Relaxed structures: MnPd

A uniaxial stress strained MnPd along [001]. Positive strain is tensile. The atoms and the rest of the lattice relaxed, so that the only stress is the imposed one.

MnPd (P4/mmm), spin-polarized, relaxed in optB86b-vdW (VASP):
{"group": "P4/mmm", "cell": {"a": 2.8, "c": 3.633}, "sites": [["Mn", "1a", 0, 0, 0], ["Pd", "1d", 0.5, 0.5, 0.5]]}

MnPd (P4/mmm), -0.75% uniaxial strain along [001], spin-polarized, relaxed in PBEsol (Quantum ESPRESSO):
{"group": "P4/mmm", "cell": {"a": 2.792, "c": 3.593}, "sites": [["Mn", "1a", 0, 0, 0], ["Pd", "1d", 0.5, 0.5, 0.5]]}

MnPd (P4/mmm), -0.75% uniaxial strain along [001], spin-polarized, relaxed in optB86b-vdW (VASP):
{"group": "P4/mmm", "cell": {"a": 2.81, "c": 3.606}, "sites": [["Mn", "1a", 0, 0, 0], ["Pd", "1d", 0.5, 0.5, 0.5]]}

MnPd (P4/mmm), +0.75% uniaxial strain along [001], spin-polarized, relaxed in PBEsol (Quantum ESPRESSO):
{"group": "P4/mmm", "cell": {"a": 2.774, "c": 3.648}, "sites": [["Mn", "1a", 0, 0, 0], ["Pd", "1d", 0.5, 0.5, 0.5]]}

MnPd (P4/mmm), +0.75% uniaxial strain along [001], spin-polarized, relaxed in optB86b-vdW (VASP):
{"group": "P4/mmm", "cell": {"a": 2.791, "c": 3.66}, "sites": [["Mn", "1a", 0, 0, 0], ["Pd", "1d", 0.5, 0.5, 0.5]]}

MnPd (P4/mmm), +1.5% uniaxial strain along [001], spin-polarized, relaxed in PBEsol (Quantum ESPRESSO):
{"group": "P4/mmm", "cell": {"a": 2.765, "c": 3.675}, "sites": [["Mn", "1a", 0, 0, 0], ["Pd", "1d", 0.5, 0.5, 0.5]]}

MnPd (P4/mmm), +1.5% uniaxial strain along [001], spin-polarized, relaxed in optB86b-vdW (VASP):
{"group": "P4/mmm", "cell": {"a": 2.783, "c": 3.687}, "sites": [["Mn", "1a", 0, 0, 0], ["Pd", "1d", 0.5, 0.5, 0.5]]}

MnPd (P4/mmm), +1.5% uniaxial strain along [001], other dimensions held, spin-polarized, relaxed in PBEsol (Quantum ESPRESSO):
{"group": "P4/mmm", "cell": {"a": 2.782, "c": 3.675}, "sites": [["Mn", "1a", 0, 0, 0], ["Pd", "1d", 0.5, 0.5, 0.5]]}

MnPd (P4/mmm), +1.5% uniaxial strain along [001], other dimensions held, spin-polarized, relaxed in optB86b-vdW (VASP):
{"group": "P4/mmm", "cell": {"a": 2.8, "c": 3.687}, "sites": [["Mn", "1a", 0, 0, 0], ["Pd", "1d", 0.5, 0.5, 0.5]]}
